Relaxed structures: CaS

Hydrostatic pressure was applied to CaS. The atoms and the lattice relaxed at each pressure.

CaS (Fm-3m), relaxed in PBE+D3 (VASP):
{"group": "Fm-3m", "cell": {"a": 5.668}, "sites": [["Ca", "4a", 0, 0, 0], ["S", "4b", 0, 0, 0.5]]}

CaS (Fm-3m), relaxed in PBEsol+D3 (SIESTA):
{"group": "Fm-3m", "cell": {"a": 5.603}, "sites": [["Ca", "4a", 0, 0, 0], ["S", "4b", 0, 0, 0.5]]}

CaS (Fm-3m), at 1 GPa, relaxed in PBEsol (Quantum ESPRESSO):
{"group": "Fm-3m", "cell": {"a": 5.602}, "sites": [["Ca", "4a", 0, 0, 0], ["S", "4b", 0, 0, 0.5]]}

CaS (Fm-3m), at 1 GPa, relaxed in PBE+D3 (VASP):
{"group": "Fm-3m", "cell": {"a": 5.637}, "sites": [["Ca", "4a", 0, 0, 0], ["S", "4b", 0, 0, 0.5]]}

CaS (Fm-3m), at 1 GPa, relaxed in PBEsol+D3 (SIESTA):
{"group": "Fm-3m", "cell": {"a": 5.575}, "sites": [["Ca", "4a", 0, 0, 0], ["S", "4b", 0, 0, 0.5]]}

CaS (Fm-3m), at 2 GPa, relaxed in PBEsol (Quantum ESPRESSO):
{"group": "Fm-3m", "cell": {"a": 5.575}, "sites": [["Ca", "4a", 0, 0, 0], ["S", "4b", 0, 0, 0.5]]}

CaS (Fm-3m), at 2 GPa, relaxed in PBE+D3 (VASP):
{"group": "Fm-3m", "cell": {"a": 5.608}, "sites": [["Ca", "4a", 0, 0, 0], ["S", "4b", 0, 0, 0.5]]}

CaS (Fm-3m), at 2 GPa, relaxed in PBEsol+D3 (SIESTA):
{"group": "Fm-3m", "cell": {"a": 5.548}, "sites": [["Ca", "4a", 0, 0, 0], ["S", "4b", 0, 0, 0.5]]}

CaS (Fm-3m), at 3 GPa, relaxed in PBEsol (Quantum ESPRESSO):
{"group": "Fm-3m", "cell": {"a": 5.549}, "sites": [["Ca", "4a", 0, 0, 0], ["S", "4b", 0, 0, 0.5]]}

CaS (Fm-3m), at 3 GPa, relaxed in PBE+D3 (VASP):
{"group": "Fm-3m", "cell": {"a": 5.581}, "sites": [["Ca", "4a", 0, 0, 0], ["S", "4b", 0, 0, 0.5]]}

CaS (Fm-3m), at 3 GPa, relaxed in PBEsol+D3 (SIESTA):
{"group": "Fm-3m", "cell": {"a": 5.523}, "sites": [["Ca", "4a", 0, 0, 0], ["S", "4b", 0, 0, 0.5]]}
